Computed properties of MoW2ZrS6Te2 (Imm2)

This crystal was built from W3VS6Te2 (Imm2; itself made from WS2 by substitution) by replacing V by Zr, then replacing 33.3% of the W by Mo in an ordered pattern.

We optimised the atoms and lattice with plane-wave r2SCAN+D3(BJ) in our DFT code, keeping the symmetry. We then ran the hybrid HSE06+D3(BJ) (our DFT code) on the result. For comparison we relaxed it with rVV10 (our DFT code).

Computing times, on virtual CPUs of a shared AMD EPYC server
Method | k-points | One run
r2SCAN+D3(BJ) (our DFT code) | 10×10×10 | 2.4 min on 4 CPUs
r2SCAN+D3(BJ) (VASP) | 10×10×10 | not given
rVV10 (our DFT code) | 10×10×10 | 3.1 min on 2 CPUs
SCAN+rVV10 (VASP) | 10×10×10 | not given
r2SCAN (our DFT code) | 10×10×10 | 2.8 min on 2 CPUs
HSE06+D3(BJ) (our DFT code) | 10×10×10 | 4 min on 16 CPUs
One run is the wall time to compute the 12-atom cell from scratch, at fixed geometry with those k-points, plus any analysis of its bands, orbitals and charges, which differs between methods.

The formation energy's elemental references include the S8 molecule. HSE06+D3(BJ) tends to make a metal's bands too wide and its moments too large, so a GGA is often nearer to measurement. The density of states is a broadened average over interpolated bands, and can be 20% or more from the value at the Fermi level itself.

Method | Formation energy (eV/atom) | Volume per atom (Å³) | Density of states within 0.4 eV of E_F (states/eV per atom)
r2SCAN+D3(BJ) | −0.887 | 20.86 | 0.40
HSE06+D3(BJ) | n/a | n/a | 0.28
rVV10 | −0.783 | 21.60 | 0.47

It has no band gap in r2SCAN+D3(BJ). It has none in HSE06+D3(BJ) either.

Its r2SCAN+D3(BJ) energy of mixing from W3ZrS6Te2 and Mo3ZrS6Te2 in the Imm2 structure is +13 meV/atom.

The crystal is orthorhombic (Imm2). Its primitive cell in extended XYZ format, in Å:
12
Lattice="0 3.347 0 5.8059 0 0 2.9029 -1.6735 -12.8822" pbc="T T T"
S 6.915 1.673 -11.378
S 4.791 1.673 -7.873
S 4.012 0 -1.504
S 1.888 0 -5.009
S 3.857 0 -11.268
S 0.955 1.673 -1.614
Zr 1.903 0 0
Te 4.783 1.673 -4.515
Te 7.686 0 -8.368
Mo 4.93 1.673 0
W 3.815 0 -6.444
W 6.718 1.673 -6.438